Relaxed structures: Rb2Hf2O5

In Rb2Hf2O5, one Rb atom in 8 (20-fold site) was replaced by Na, Sr or Ba. All runs used one cell of 36 atoms, in which the atoms and the lattice relaxed.

Rb2Hf2O5 (P4/mmm), relaxed in PBE (VASP):
{"group": "P4/mmm", "cell": {"a": 4.063, "c": 9.144}, "sites": [["Hf", "2h", 0.5, 0.5, 0.2811], ["O", "1d", 0.5, 0.5, 0.5], ["O", "4i", 0, 0.5, 0.2369], ["Rb", "1a", 0, 0, 0], ["Rb", "1b", 0, 0, 0.5]]}

Na substituting for Rb (20-fold site) in Rb2Hf2O5 (P4/mmm), 1 in 8, relaxed in PBE (VASP):
{"group": "I4/mmm", "cell": {"a": 8.079, "c": 18.338}, "sites": [["Hf", "16m", 0.2464, 0.2464, 0.1088], ["Na", "2a", 0, 0, 0], ["O", "8h", 0.2307, 0.2307, 0], ["O", "16n", 0, 0.2492, 0.1365], ["O", "16n", 0, 0.2511, 0.3738], ["Rb", "2b", 0, 0, 0.5], ["Rb", "4c", 0, 0.5, 0], ["Rb", "4d", 0, 0.5, 0.25], ["Rb", "4e", 0, 0, 0.2533]]}

Sr substituting for Rb (20-fold site) in Rb2Hf2O5 (P4/mmm), 1 in 8, spin-polarized, relaxed in PBE (VASP):
{"group": "I4/mmm", "cell": {"a": 8.168, "c": 18.046}, "sites": [["Hf", "16m", 0.2499, 0.2499, 0.3889], ["O", "8h", 0.2385, 0.2385, 0], ["O", "16n", 0, 0.2452, 0.128], ["O", "16n", 0, 0.2514, 0.3707], ["Rb", "2b", 0, 0, 0.5], ["Rb", "4c", 0, 0.5, 0], ["Rb", "4d", 0, 0.5, 0.25], ["Rb", "4e", 0, 0, 0.2506], ["Sr", "2a", 0, 0, 0]]}

Ba substituting for Rb (20-fold site) in Rb2Hf2O5 (P4/mmm), 1 in 8, spin-polarized, relaxed in PBE (VASP):
{"group": "I4/mmm", "cell": {"a": 8.189, "c": 18.059}, "sites": [["Ba", "2a", 0, 0, 0], ["Hf", "16m", 0.2481, 0.2481, 0.3887], ["O", "8h", 0.2483, 0.2483, 0], ["O", "16n", 0, 0.2464, 0.1261], ["O", "16n", 0, 0.2508, 0.3684], ["Rb", "2b", 0, 0, 0.5], ["Rb", "4c", 0, 0.5, 0], ["Rb", "4d", 0, 0.5, 0.25], ["Rb", "4e", 0, 0, 0.249]]}
